Relaxed structures: Zn7Se6Te

One point defect at a time was put into Zn7Se6Te: Zn vacancy (site 3 of 4); Zn vacancy (site 4 of 4); Cu interstitial. The perfect cell has 28 atoms. Its lattice was held, and the atoms relaxed.

Zn7Se6Te (Imm2), relaxed in r2SCAN:
{"group": "Imm2", "cell": {"a": 4.055, "b": 28.379, "c": 5.721}, "sites": [["Se", "4d", 0, 0.0745, 0.749], ["Se", "4d", 0, 0.2144, 0.7512], ["Se", "4d", 0, 0.3543, 0.7501], ["Te", "2b", 0, 0.5, 0.7502], ["Zn", "2a", 0, 0, 0.9689], ["Zn", "4d", 0, 0.1442, 0.0052], ["Zn", "4d", 0, 0.2844, 0.0046], ["Zn", "4d", 0, 0.4234, 0.0054]]}

Zn7Se6Te (Imm2), relaxed in r2SCAN+rVV10:
{"group": "Imm2", "cell": {"a": 4.038, "b": 28.256, "c": 5.69}, "sites": [["Se", "4d", 0, 0.0746, 0.2511], ["Se", "4d", 0, 0.2144, 0.2488], ["Se", "4d", 0, 0.3542, 0.2499], ["Te", "2b", 0, 0.5, 0.2498], ["Zn", "2a", 0, 0, 0.0318], ["Zn", "4d", 0, 0.1441, 0.9945], ["Zn", "4d", 0, 0.2843, 0.9951], ["Zn", "4d", 0, 0.4234, 0.9947]]}

A neutral Zn vacancy (site 3 of 4) in Zn7Se6Te (Imm2), 28-atom cell, relaxed in r2SCAN:
27
Lattice="-4.0548 0 5.721 -4.0548 0 -5.721 2.0274 -14.1897 2.8605" pbc="T T T"
Zn -2.029 -8.083 -2.85
Te -3.92 0 -1.474
Se -4.053 -8.11 -1.424
Se -4.039 -4.106 -1.43
Zn -4.053 -10.106 0.048
Zn -4.05 -6.105 0.01
Zn -0.001 -6.107 0.01
Zn -4.111 -2.143 0.066
Se -6.097 -10.083 1.429
Se -2.012 -10.083 1.43
Se -6.082 -6.083 1.428
Se -2.025 -6.08 1.437
Se -2.028 -2.104 1.428
Se -6.084 -1.969 1.499
Zn -2.029 0 2.711
Zn -6.082 -4.018 2.801
Zn -6.027 -12.048 2.926
Zn -2.084 -12.047 2.926
Zn -2.023 -8.085 2.87
Zn -2.026 -4.083 2.909
Te -4.198 0 4.242
Se -0.001 -12.086 4.289
Se -4.054 -8.107 4.289
Se -4.07 -4.107 4.289
Se -4.056 -12.221 4.359
Zn -4.054 -10.171 5.662
Zn -4 -2.142 5.787

A neutral Zn vacancy (site 3 of 4) in Zn7Se6Te (Imm2), 28-atom cell, relaxed in PBEsol:
27
Lattice="-4.0319 0 5.6843 -4.0319 0 -5.6843 2.0159 -14.106 2.8421" pbc="T T T"
Zn -2.017 -8.033 -2.834
Te -3.84 0 -1.495
Se -4.03 -8.062 -1.413
Se -4.014 -4.07 -1.419
Zn -4.03 -10.051 0.05
Zn -4.027 -6.063 0.01
Zn -0.001 -6.073 0.008
Zn -4.089 -2.111 0.064
Se -6.065 -10.031 1.422
Se -1.998 -10.036 1.423
Se -6.048 -6.034 1.422
Se -2.014 -6.044 1.429
Se -2.017 -2.082 1.423
Se -6.05 -1.902 1.503
Zn -2.017 0 2.723
Zn -6.047 -3.968 2.777
Zn -5.992 -11.994 2.905
Zn -2.073 -11.995 2.906
Zn -2.011 -8.043 2.852
Zn -2.014 -4.055 2.892
Te -4.231 0 4.186
Se -4.034 -12.204 4.345
Se -0.001 -12.024 4.265
Se -4.032 -8.072 4.264
Se -4.049 -4.075 4.264
Zn -4.031 -10.138 5.619
Zn -3.976 -2.112 5.747

A neutral Zn vacancy (site 3 of 4) in Zn7Se6Te (Imm2), 28-atom cell, relaxed in r2SCAN+rVV10:
27
Lattice="-4.0385 0 5.6898 -4.0385 0 -5.6898 2.0192 -14.1281 2.8449" pbc="T T T"
Zn -2.021 -8.044 -2.834
Te -3.878 0 -1.484
Se -4.036 -8.074 -1.414
Se -4.022 -4.084 -1.421
Zn -4.034 -6.076 0.012
Zn -0.001 -6.084 0.011
Zn -4.037 -10.063 0.051
Zn -4.095 -2.125 0.065
Se -6.074 -10.041 1.423
Se -2.002 -10.044 1.424
Se -2.017 -6.054 1.431
Se -6.057 -6.048 1.423
Se -2.02 -2.093 1.421
Se -6.059 -1.928 1.497
Zn -2.021 0 2.702
Zn -6.057 -3.984 2.783
Zn -6.003 -12.003 2.909
Zn -2.076 -12.003 2.909
Zn -2.014 -8.052 2.857
Zn -2.018 -4.065 2.896
Te -4.206 0 4.202
Se -4.04 -12.2 4.342
Se -0.001 -12.035 4.266
Se -4.038 -8.08 4.268
Se -4.055 -4.087 4.268
Zn -4.038 -10.144 5.628
Zn -3.983 -2.125 5.753

A neutral Zn vacancy (site 4 of 4) in Zn7Se6Te (Imm2), 28-atom cell, relaxed in r2SCAN:
27
Lattice="-4.0548 0 5.721 -4.0548 0 -5.721 2.0274 -14.1897 2.8605" pbc="T T T"
Zn -2.025 -11.986 -2.85
Zn -2.09 -8.013 -2.817
Zn -2.096 -4.158 -2.805
Se -4.056 -7.985 -1.364
Se -4.057 -4.265 -1.353
Te -4.053 -0.02 -1.419
Zn -4.054 -9.995 -0.033
Zn 0.001 -10.047 0.029
Zn -4.055 -2.278 -0.019
Zn 0.001 -2.221 0.029
Zn -0.002 -6.12 0.085
Se -6.075 -10.03 1.426
Se -2.033 -10.037 1.427
Se -6.075 -6.08 1.427
Se -2.041 -6.084 1.424
Se -6.079 -2.134 1.428
Se -2.03 -2.133 1.428
Zn -6.081 -0.012 2.638
Zn -2.025 -0.01 2.638
Zn -2.026 -11.994 2.875
Zn -1.966 -8.016 2.905
Zn -1.963 -4.161 2.915
Se -4.055 -12.069 4.286
Se 0.003 -12.066 4.284
Se -4.056 -8.084 4.28
Se -4.056 -4.152 4.274
Te -4.053 -0.007 4.298

A neutral Zn vacancy (site 4 of 4) in Zn7Se6Te (Imm2), 28-atom cell, relaxed in PBEsol:
27
Lattice="-4.0319 0 5.6843 -4.0319 0 -5.6843 2.0159 -14.106 2.8421" pbc="T T T"
Zn -2.015 -11.912 -2.833
Zn -2.08 -7.95 -2.802
Zn -2.088 -4.149 -2.788
Te -4.032 -0.035 -1.403
Se -4.031 -7.885 -1.34
Se -4.033 -4.297 -1.325
Zn 0.001 -9.983 0.026
Zn -4.03 -9.913 -0.037
Zn -4.033 -2.289 -0.022
Zn -0.001 -2.213 0.029
Zn -0.001 -6.083 0.11
Se -6.04 -9.96 1.417
Se -2.021 -9.97 1.42
Se -5.999 -6.042 1.384
Se -2.066 -6.045 1.384
Se -6.045 -2.132 1.423
Se -2.021 -2.126 1.423
Zn -6.049 -0.016 2.624
Zn -2.015 -0.005 2.624
Zn -2.016 -11.928 2.854
Zn -1.951 -7.954 2.883
Zn -1.946 -4.148 2.896
Se -4.033 -4.136 4.245
Se -4.033 -11.998 4.26
Se 0.002 -11.982 4.26
Se -4.031 -8.026 4.25
Te -4.032 -0.008 4.274

A neutral Zn vacancy (site 4 of 4) in Zn7Se6Te (Imm2), 28-atom cell, relaxed in r2SCAN+rVV10:
27
Lattice="-4.0385 0 5.6898 -4.0385 0 -5.6898 2.0192 -14.1281 2.8449" pbc="T T T"
Zn -2.018 -11.929 -2.832
Zn -2.08 -7.964 -2.805
Zn -2.087 -4.154 -2.792
Te -4.038 -0.03 -1.404
Se -4.038 -7.918 -1.349
Se -4.04 -4.281 -1.337
Zn 0.001 -10 0.03
Zn -4.037 -9.933 -0.031
Zn -4.039 -2.287 -0.018
Zn 0 -2.217 0.03
Zn -0.001 -6.095 0.097
Se -6.051 -9.979 1.42
Se -2.025 -9.989 1.422
Se -6.02 -6.053 1.39
Se -2.06 -6.056 1.389
Se -6.055 -2.132 1.424
Se -2.023 -2.128 1.425
Zn -6.058 -0.015 2.624
Zn -2.017 -0.006 2.624
Zn -2.019 -11.943 2.861
Zn -1.958 -7.968 2.886
Zn -1.954 -4.154 2.897
Se -4.04 -4.139 4.249
Se -4.039 -12.016 4.266
Se 0.003 -12.002 4.266
Se -4.039 -8.045 4.254
Te -4.038 -0.007 4.279

A neutral Cu interstitial in Zn7Se6Te (Imm2), 28-atom cell, relaxed in r2SCAN:
29
Lattice="-4.0548 0 5.721 -4.0548 0 -5.721 2.0274 -14.1897 2.8605" pbc="T T T"
Se -4.055 -8.065 -1.476
Se -4.05 -4.18 -1.461
Te -4.192 -0.034 -1.525
Cu -2.036 -0.459 -0.167
Zn 0.004 -10.137 0.005
Zn -4.052 -10.003 -0.004
Zn 0.001 -6.195 0.006
Zn -4.054 -6.133 0.008
Zn -4.088 -2.239 0.001
Se -6.072 -10.058 1.388
Se -2.034 -10.12 1.379
Se -2.03 -6.257 1.389
Se -6.08 -6.117 1.404
Se -2.029 -2.448 1.398
Se -6.082 -2.14 1.422
Zn -2.037 -0.053 2.283
Zn -6.083 -0.025 2.691
Zn -6.059 -12.01 2.848
Zn -2.046 -12.05 2.85
Zn -2.028 -8.191 2.868
Zn -6.078 -8.096 2.859
Zn -2.026 -4.385 2.922
Zn -6.08 -4.144 2.859
Se 0.001 -11.919 4.208
Te -3.928 -0.024 4.212
Se -4.052 -12.122 4.271
Se -4.053 -8.164 4.263
Se -4.058 -4.219 4.269
Zn -4.024 -2.258 5.72

A neutral Cu interstitial in Zn7Se6Te (Imm2), 28-atom cell, relaxed in PBEsol:
29
Lattice="-4.0319 0 5.6843 -4.0319 0 -5.6843 2.0159 -14.106 2.8421" pbc="T T T"
Zn -2.015 -4.117 -2.841
Se -4.033 -8.056 -1.465
Te -4.204 -0.025 -1.511
Se -4.024 -4.163 -1.44
Cu -2.015 -0.51 -0.269
Zn 0.002 -10.068 0.013
Zn -4.031 -9.995 -0.008
Zn -4.037 -6.123 0.009
Zn 0.003 -6.149 0.015
Zn -4.084 -2.217 -0.006
Se -6.034 -10.003 1.38
Se -2.028 -10.046 1.374
Se -2.021 -6.185 1.386
Se -6.045 -6.083 1.401
Se -2.017 -2.384 1.385
Se -6.047 -2.115 1.433
Zn -2.017 -0.07 2.247
Zn -6.047 -0.02 2.712
Zn -2.06 -11.973 2.826
Zn -6.001 -11.943 2.823
Zn -6.04 -8.049 2.846
Zn -2.024 -8.118 2.853
Zn -2.018 -4.333 2.928
Se 0.001 -11.918 4.15
Se -4.032 -8.106 4.245
Te -3.86 -0.012 4.179
Se -4.031 -12.051 4.268
Se -4.042 -4.178 4.253
Zn -3.981 -2.22 5.678

A neutral Cu interstitial in Zn7Se6Te (Imm2), 28-atom cell, relaxed in r2SCAN+rVV10:
29
Lattice="-4.0385 0 5.6898 -4.0385 0 -5.6898 2.0192 -14.1281 2.8449" pbc="T T T"
Zn -2.016 -8.058 -2.841
Zn -2.017 -4.121 -2.84
Se -4.041 -8.026 -1.467
Se -4.036 -4.157 -1.451
Te -4.188 -0.033 -1.522
Cu -2.017 -0.472 -0.211
Zn 0.003 -10.095 0.012
Zn -4.038 -9.954 0.001
Zn 0 -6.167 0.01
Zn -4.041 -6.1 0.012
Zn -4.078 -2.221 0.002
Se -2.028 -10.08 1.374
Se -6.048 -10.013 1.385
Se -2.024 -6.236 1.381
Se -6.057 -6.086 1.4
Se -2.026 -2.447 1.389
Se -6.059 -2.126 1.423
Zn -2.014 -0.056 2.23
Zn -6.051 -0.024 2.691
Zn -6.034 -11.963 2.834
Zn -2.043 -12.005 2.838
Zn -2.023 -8.162 2.858
Zn -2.019 -4.374 2.91
Se -0.002 -11.861 4.184
Se -4.039 -8.13 4.245
Se -4.042 -4.199 4.249
Te -3.882 -0.021 4.18
Se -4.038 -12.072 4.257
Zn -4.006 -2.24 5.69
